Relaxed structures: Pd2GeSi

Films of Pd2GeSi with (100) faces were cut to different thicknesses. Each has the bulk's composition, and bare surfaces. Indices refer to the conventional cell of the ordered crystal (Pmn21). The in-plane lattice was held at the bulk's, and all atoms relaxed.

The (100) surface of Pd2GeSi (Pmn21), 5.1 Å film, relaxed in PBEsol (VASP):
12
Lattice="5.7292 0 0 0 6.1712 0 0 0 16.4311" pbc="T T F"
Ge 2.468 2.738 6.557
Si 5.331 0.303 6.681
Pd 4.401 4.279 6.656
Pd 1.446 4.989 6.686
Pd 1.34 1.216 8.216
Pd 4.317 1.914 8.216
Si 0.362 3.517 8.216
Ge 3.213 5.763 8.216
Si 5.331 0.303 9.75
Pd 1.446 4.989 9.745
Pd 4.401 4.279 9.775
Ge 2.468 2.738 9.874
